Crystal record: CsKSn2Br6 (P4/mmm)

CsKSn2Br6 was derived from CsKSn2I6 (P4/mmm; itself made from CsPbI3 by substitution) by replacing I by Br.

How was it computed?
PBEsol: plane-wave DFT (VASP), gave the structure
HSE06@PBE: hybrid DFT (GPAW), at the PBEsol geometry
SevenNet-l3i5: machine-learned potential, relaxed for itself

Computing times, on virtual CPUs of a shared server
Method | k-points | One run
PBEsol (VASP) | 4×4×2 | not given
HSE06@PBE (GPAW) | 2×2×1 | 76 s on 2 CPUs
SevenNet-l3i5 | n/a | under 1 s on 1 CPU
One run is the wall time to compute the 10-atom cell from scratch, at fixed geometry with those k-points, plus any analysis of its bands, orbitals and charges, which differs between methods.

A machine-learned potential finds that this structure, once disturbed, distorts and gains at least 33 meV per atom. The formation energy's elemental references include the Br2 molecule.

Where are the atoms?
The crystal is tetragonal, P4/mmm (No. 123), with a = 5.769 Å, c = 11.542 Å. Its sites are K 1c (1/2, 1/2, 0); Sn 2g (0, 0, 0.2485); Br 4i (0, 1/2, 0.2428), 1a (0, 0, 0), 1b (0, 0, 1/2); Cs 1d (1/2, 1/2, 1/2). Sn has 6 Br at 2.87 to 2.90 Å.

What does the calculation predict?
Method | Band gap (eV) | Formation energy (eV/atom) | Volume per atom (Å³) | Bulk modulus (GPa)
PBEsol | 0.25 | −1.288 | 38.42 | n/a
HSE06@PBE | 0.88 | n/a | n/a | n/a
SevenNet-l3i5 | n/a | −1.282 | 40.34 | 19

The PBEsol gap is so narrow that the bands may be crossed or inverted.

What is known of its stability?
At 0 K, SevenNet-l3i5 finds it unstable, with imaginary vibration at the zone centre (down to 37i cm⁻¹).